Crystal record: NbCoRuSi2 (I-4m2)

This crystal was derived from NbNi2Si2 (I4/mmm) by replacing 50% of the Ni by Co in an ordered pattern, then replacing Ni by Ru.

Method
Our DFT code relaxed the cell in r2SCAN, with our DFT code's soft PAW datasets, plane waves to 500 eV, Gaussian smearing of 0.1 eV. A copy was also relaxed with the hybrid HSE06 (our DFT code), PBEsol (our DFT code) and the machine-learned potential PET-OMat-S.

Computing times, on virtual CPUs of a shared AMD EPYC server
Method | k-points | One run
r2SCAN (our DFT code) | 10×10×10 | 50 s on 1 CPU
PBEsol (our DFT code) | 10×10×10 | 34 s on 1 CPU
r2SCAN+rVV10 (VASP) | 10×10×10 | not given
TM (VASP) | 10×10×10 | not given
HSE12 (our DFT code) | 8×8×8 | 49 s on 4 CPUs
HSE06 (our DFT code) | 8×8×8 | 52 s on 4 CPUs
RPA@PBEsol (VASP) | n/a | not given
PET-OMat-S | n/a | under 1 s on 1 CPU
One run is the wall time to compute the 5-atom cell from scratch, at fixed geometry with those k-points, plus any analysis of its bands, orbitals and charges, which differs between methods. The RPA's time for a cell covers about twenty starts of its program, on the primitive cell and several k-meshes, which count as one run.

The properties listed below are for a state with no moment on Co. HSE06 tends to make a metal's bands too wide and its moments too large, so a GGA is often nearer to measurement. The density of states is a broadened average over interpolated bands, and can be 20% or more from the value at the Fermi level itself.

Properties
Formation energy (eV/atom): r2SCAN gives −0.447, HSE06 gives −0.460, PBEsol gives −0.510, PET-OMat-S gives −0.457
Volume per atom (Å³): r2SCAN gives 13.78, HSE06 gives 13.60, PBEsol gives 13.65, PET-OMat-S gives 14.04
Bulk modulus (GPa): HSE06 gives 228, PBEsol gives 219, PET-OMat-S gives 200
Density of states at E_F (states/eV per atom): r2SCAN gives 0.53, HSE06 gives 0.39, PBEsol gives 0.62
Shear modulus (GPa): HSE06 gives 104, PBEsol gives 89, PET-OMat-S gives 88
Debye temperature from elasticity (K): HSE06 gives 516, PBEsol gives 479, PET-OMat-S gives 478

It has no band gap in r2SCAN, and the states at the Fermi level are mainly Nb d and Co d. It has none in HSE12 or HSE06 either.

Stability
At 0 K, r2SCAN finds no imaginary vibration at the zone centre. The RPA's numerical error is about 5 meV per atom in a crystal with a clear gap and 15 in one without, or at times three times that, so it doesn't resolve smaller differences. Its formation energies count from magnetic elements whose own energies can be 0.1 to 0.2 eV per atom off. In RPA@PBEsol (VASP), at the r2SCAN geometry and so with some strain energy, this crystal's formation energy from the elements is −0.398 eV/atom.

Structure
The crystal is tetragonal (I-4m2). Its primitive cell in POSCAR format:
NbCoRuSi2
1.0
0 -3.7754 0
-3.7754 0 0
1.8877 -1.8877 -4.8349
Si Co Ru Nb
2 1 1 1
Direct
0.3807 0.6193 0.2386
0.6193 0.3807 0.7614
0.75 0.75 0.5
0.25 0.25 0.5
0 0 0